Orthorhombic Lu2Fe4SnSi3 from first principles

The starting structure is that of ScFe2Si2 (Pma2), with Sc replaced by Lu, and the Si on one of its sites replaced by Sn.

Method
VASP relaxed the atoms and the lattice in PBE, with PBE PAW potentials (Si, Fe_pv, Sn_d, Lu_3), a 520 eV cutoff, Gaussian smearing of 0.1 eV and 5×4×4 k-points along the computed cell's own vectors. The spins are collinear and spin–orbit coupling is left out, so no moment has an orbital part. An atom's moment is the part within a sphere round it, so the atoms' moments needn't add up to the cell's. In a test, such moments on V to Ni lay typically 0.2 to 0.4 μB from measured ordered moments. In a test, a search of spin orders like the one below ended with antiparallel spins for three in four known antiferromagnets, and with parallel ones for seven in eight ferromagnets.

Computing times, on virtual CPUs of a shared Intel Xeon server
Method | k-points | Work | Runs | Total CPU time
PBE (VASP) | 5×4×4 | 1 cell of 20 atoms, relaxed | 6 | 7.9 h
A total includes any relaxation, mostly from another method's geometry, and further runs for band edges, spin states, other properties or references, whose cells and meshes can differ.

The PBE formation energy is against the pure elements, each relaxed by the same method, and has no fitted corrections. In a test on known compounds, such values lay typically 0.05 eV per atom from measured enthalpies, and over 0.18 in one case of ten. It doesn't show whether the crystal is stable against other compounds.

Structure
The crystal is orthorhombic (Pma2). Its 20-atom cell in POSCAR format:
Lu2Fe4SnSi3
1.0
5.1916 0 0
0 7.2761 0
0 0 7.9059
Si Fe Sn Lu
6 8 2 4
Direct
0.25 0.298 0.4111
0.75 0.702 0.4111
0.5 0.5 0.9524
0 0 0.053
0.5 0 0.053
0 0.5 0.9524
0.25 0.2613 0.1166
0.75 0.2398 0.9006
0.25 0.7602 0.9006
0.75 0.7387 0.1166
0.5 0.5 0.6114
0 0 0.3543
0.5 0 0.3543
0 0.5 0.6114
0.75 0.1844 0.5847
0.25 0.8156 0.5847
0.25 0.6549 0.2413
0.75 0.8223 0.7746
0.25 0.1777 0.7746
0.75 0.3451 0.2413

Spin moments in μB, in the same order of atoms:
PBE: 0.01 0.01 0.00 0.01 0.01 0.00 −0.51 0.50 0.50 −0.51 1.92 −1.86 −1.86 1.92 −0.02 −0.02 0.02 −0.05 −0.05 0.02

Results
Property | Method and value
Net spin moment of the 20-atom cell | PBE gives 0.00 μB
Formation energy | PBE gives −0.485 eV/atom
Volume | PBE gives 14.93 Å³ per atom

In PBE the state given has antiparallel spins that cancel, and a gap at the computed k-points. Its spins started with sizes of 3 μB on some of the Fe. The crystal was first relaxed from a start with parallel spins, and two other patterns of signs were then tried at that geometry. The lower lay 41 meV per atom of Fe below the first state, so it was relaxed in its turn and is the one given. The first had parallel spins, with a net moment of 4.61 μB for this cell. An order that wasn't tried may lie lower. The relaxation kept the symmetry of the atoms and their starting spins. Any distortions of under 0.02 Å were then averaged out.